Hexagonal HfCuSi from first principles

HfCuSi was built from HfCuSn (P63/mmc) by replacing Sn by Si.

The geometry is from r2SCAN (our DFT code, 500 eV cutoff) under symmetry constraints. Values from the hybrid HSE06 (our DFT code), the machine-learned potential PET-OMat-S and r2SCAN-L (VASP) follow a separate relaxation.

Computing times, on virtual CPUs of a shared Intel Xeon server
Method | k-points | One run
r2SCAN (our DFT code) | 10×10×6 | 2 min on 1 CPU
r2SCAN (VASP) | 10×10×6 | not given
r2SCAN-L (VASP) | 10×10×6 | not given
r2SCAN+rVV10 (our DFT code) | 10×10×6 | 68 s on 1 CPU
HSE06 (our DFT code) | 8×8×5 | 79 s on 4 CPUs
PET-OMat-S | n/a | 1 s on 1 CPU
One run is the wall time to compute the 6-atom cell from scratch, at fixed geometry with those k-points, plus any analysis of its bands, orbitals and charges, which differs between methods.

HSE06 tends to make a metal's bands too wide and its moments too large, so a GGA is often nearer to measurement. r2SCAN-L is an orbital-free form of r2SCAN, which takes the density's Laplacian in place of the kinetic energy density. The density of states is a broadened average over interpolated bands, and can be 20% or more from the value at the Fermi level itself.

The crystal is hexagonal (P63/mmc). Its primitive cell in extended XYZ format, in Å:
6
Lattice="3.9784 0 0 -1.9892 3.4454 0 0 0 6.6743" pbc="T T T"
Cu 0 2.297 1.669
Cu 1.989 1.148 5.006
Si 0 2.297 5.006
Si 1.989 1.148 1.669
Hf 0 0 0
Hf 0 0 3.337

Property | r2SCAN | HSE06 | PET-OMat-S | r2SCAN-L
Formation energy (eV/atom) | −0.584 | −0.576 | −0.550 | −0.502
Volume per atom (Å³) | 15.25 | 15.37 | 15.56 | 15.30
Bulk modulus (GPa) | n/a | n/a | 138 | n/a
Density of states at E_F (states/eV per atom) | 0.34 | 0.28 | n/a | 0.36
Highest phonon at Γ (cm⁻¹) | n/a | 384 | 397 | n/a

It has no band gap in r2SCAN, and the states at the Fermi level are mainly Hf d. It has none in HSE06 either.

At 0 K, HSE06 finds no imaginary vibration at the zone centre, though PET-OMat-S finds a vibration that is very soft or unstable.